Monoclinic Ag2H6P2IBr from first principles

Ag2H6P2IBr was modelled from AgH3NBr (P21/m) by replacing 50% of the Br by I in an ordered pattern, then replacing N by P.

Method
r2SCAN: meta-GGA DFT (our DFT code), gave the structure
HSE06: hybrid DFT (VASP), at the r2SCAN geometry
PBEsol: plane-wave DFT (our DFT code), relaxed for itself

Computing times, on virtual CPUs of a shared AMD EPYC server
Method | k-points | One run
r2SCAN (our DFT code) | 6×4×4 | 85 s on 1 CPU
PBEsol (our DFT code) | 6×4×4 | 44 s on 1 CPU
HSE06 (VASP) | 3×2×2 | not given
One run is the wall time to compute the 12-atom cell from scratch, at fixed geometry with those k-points, plus any analysis of its bands, orbitals and charges, which differs between methods.

The cell's proportions changed by 26% as it relaxed. Spin-orbit coupling is left out of the properties listed below, though the crystal holds I. The formation energy's elemental references include the Br2 molecule, the I2 molecule and orthorhombic P.

Structure
data_Ag2H6P2IBr
_symmetry_space_group_name_H-M 'Pm'
_symmetry_Int_Tables_number 6
_cell_length_a 4.318
_cell_length_b 6.42
_cell_length_c 8.047
_cell_angle_alpha 90
_cell_angle_beta 92.8
_cell_angle_gamma 90
loop_
_atom_site_label
_atom_site_fract_x
_atom_site_fract_y
_atom_site_fract_z
H1 0.7346 0.5 0.4018
H2 0.274 0 0.6076
H3 0.8487 0.1664 0.6217
H4 0.1576 0.3333 0.3768
P1 0.9925 0.5 0.3009
P2 0.0078 0 0.702
I1 0.4155 0.5 0.7866
Br1 0.5748 0 0.1984
Ag1 0.9325 0.5 0.0056
Ag2 0.0558 0 0

Stability
At 0 K, r2SCAN finds a vibration that is very soft or unstable.

Properties
Band gap (eV): r2SCAN gives 2.83, HSE06 gives 3.45, PBEsol gives 2.26
Formation energy (eV/atom): r2SCAN gives −0.232, PBEsol gives −0.190
Volume per atom (Å³): r2SCAN gives 18.57, PBEsol gives 17.31
Bulk modulus (GPa): PBEsol gives 10

In r2SCAN the gap is direct; the valence edge is mainly I p and Ag d.